Relaxed structures: WTi3Si3Ge

In WTi3Si3Ge, every Ti atom was replaced by V, Zr or Nb. Each began in the structure of WTi3Si3Ge, and the atoms and the lattice relaxed within its symmetry.

WTi3Si3Ge (Pm), relaxed in PBEsol (our DFT code):
{"group": "Pm", "cell": {"a": 4.872, "b": 2.972, "c": 8.16, "beta": 90.15}, "sites": [["Ge", "1a", 0.3727, 0, 0.7471], ["Si", "1a", 0.3674, 0, 0.2544], ["Si", "1b", 0.8653, 0.5, 0.7489], ["Si", "1b", 0.8761, 0.5, 0.2502], ["Ti", "1a", 0.0257, 0, 0.0004], ["Ti", "1a", 0.0262, 0, 0.4998], ["Ti", "1b", 0.5283, 0.5, 0.0043], ["W", "1b", 0.5322, 0.5, 0.4949]]}

WTi3Si3Ge (Pm), relaxed in LDA (VASP):
{"group": "Pm", "cell": {"a": 4.835, "b": 2.963, "c": 8.114, "beta": 90.15}, "sites": [["Ge", "1a", 0.373, 0, 0.7474], ["Si", "1a", 0.3673, 0, 0.2541], ["Si", "1b", 0.8662, 0.5, 0.7491], ["Si", "1b", 0.8774, 0.5, 0.25], ["Ti", "1a", 0.025, 0, 0.0003], ["Ti", "1a", 0.0257, 0, 0.4998], ["Ti", "1b", 0.5277, 0.5, 0.0044], ["W", "1b", 0.5318, 0.5, 0.4949]]}

WTi3Si3Ge (Pm), relaxed in r2SCAN (our DFT code):
{"group": "Pm", "cell": {"a": 4.876, "b": 3.028, "c": 8.147, "beta": 90.19}, "sites": [["Ge", "1a", 0.3792, 0, 0.746], ["Si", "1a", 0.3682, 0, 0.2557], ["Si", "1b", 0.8632, 0.5, 0.7488], ["Si", "1b", 0.8805, 0.5, 0.2502], ["Ti", "1a", 0.0234, 0, 0.5009], ["Ti", "1a", 0.0241, 0, 0.9992], ["Ti", "1b", 0.5257, 0.5, 0.0057], ["W", "1b", 0.5297, 0.5, 0.4936]]}

WV3Si3Ge (Pm), relaxed in r2SCAN (our DFT code):
{"group": "Pm", "cell": {"a": 4.715, "b": 3.049, "c": 7.646, "beta": 90.09}, "sites": [["Ge", "1a", 0.3778, 0, 0.7554], ["Si", "1a", 0.3601, 0, 0.2453], ["Si", "1b", 0.872, 0.5, 0.7525], ["Si", "1b", 0.8947, 0.5, 0.2469], ["V", "1a", 0.0159, 0, 0.998], ["V", "1a", 0.0207, 0, 0.5024], ["V", "1b", 0.5263, 0.5, 0.0086], ["W", "1b", 0.5264, 0.5, 0.4908]]}

WZr3Si3Ge (Pm), relaxed in r2SCAN (our DFT code):
{"group": "Pm", "cell": {"a": 5.202, "b": 3.761, "c": 7.378, "beta": 110.57}, "sites": [["Ge", "1a", 0.3124, 0, 0.7807], ["Si", "1a", 0.8393, 0, 0.2997], ["Si", "1b", 0.065, 0.5, 0.2174], ["Si", "1b", 0.5847, 0.5, 0.704], ["W", "1b", 0.9753, 0.5, 0.5581], ["Zr", "1a", 0.4199, 0, 0.4278], ["Zr", "1a", 0.9105, 0, 0.9328], ["Zr", "1b", 0.4868, 0.5, 0.0795]]}

WNb3Si3Ge (Pm), relaxed in LDA (VASP):
{"group": "Pm", "cell": {"a": 5.467, "b": 2.953, "c": 7.712, "beta": 90.13}, "sites": [["Ge", "1a", 0.3864, 0, 0.7443], ["Nb", "1a", 0.0373, 0, 0.5132], ["Nb", "1a", 0.0383, 0, 0.9869], ["Nb", "1b", 0.5399, 0.5, 0.0194], ["Si", "1a", 0.3403, 0, 0.257], ["Si", "1b", 0.8295, 0.5, 0.7474], ["Si", "1b", 0.8807, 0.5, 0.2518], ["W", "1b", 0.5417, 0.5, 0.4802]]}

WNb3Si3Ge (Pm), relaxed in r2SCAN (our DFT code):
{"group": "Pm", "cell": {"a": 5.645, "b": 2.955, "c": 7.657, "beta": 90.17}, "sites": [["Ge", "1a", 0.3861, 0, 0.7444], ["Nb", "1a", 0.0398, 0, 0.5151], ["Nb", "1a", 0.0404, 0, 0.985], ["Nb", "1b", 0.5432, 0.5, 0.0228], ["Si", "1a", 0.336, 0, 0.2569], ["Si", "1b", 0.8246, 0.5, 0.7473], ["Si", "1b", 0.8793, 0.5, 0.2516], ["W", "1b", 0.5445, 0.5, 0.4768]]}

WZr3Si3Ge (Pm), held on the lattice of WTi3Si3Ge, relaxed in PBEsol (our DFT code):
{"group": "Pm", "cell": {"a": 4.873, "b": 2.972, "c": 8.16, "beta": 90.15}, "sites": [["Ge", "1a", 0.3924, 0, 0.7395], ["Si", "1a", 0.3864, 0, 0.262], ["Si", "1b", 0.8552, 0.5, 0.7461], ["Si", "1b", 0.8647, 0.5, 0.2532], ["W", "1b", 0.5277, 0.5, 0.495], ["Zr", "1a", 0.0234, 0, 0.9998], ["Zr", "1a", 0.0257, 0, 0.5007], ["Zr", "1b", 0.5186, 0.5, 0.0038]]}

WZr3Si3Ge (Pm), held on the lattice of WTi3Si3Ge, relaxed in r2SCAN (our DFT code):
{"group": "Pm", "cell": {"a": 4.876, "b": 3.028, "c": 8.148, "beta": 90.18}, "sites": [["Ge", "1a", 0.4182, 0, 0.7378], ["Si", "1a", 0.3526, 0, 0.262], ["Si", "1b", 0.8323, 0.5, 0.7463], ["Si", "1b", 0.9034, 0.5, 0.253], ["W", "1b", 0.5271, 0.5, 0.4839], ["Zr", "1a", 0.0206, 0, 0.9872], ["Zr", "1a", 0.0222, 0, 0.5137], ["Zr", "1b", 0.5177, 0.5, 0.0162]]}
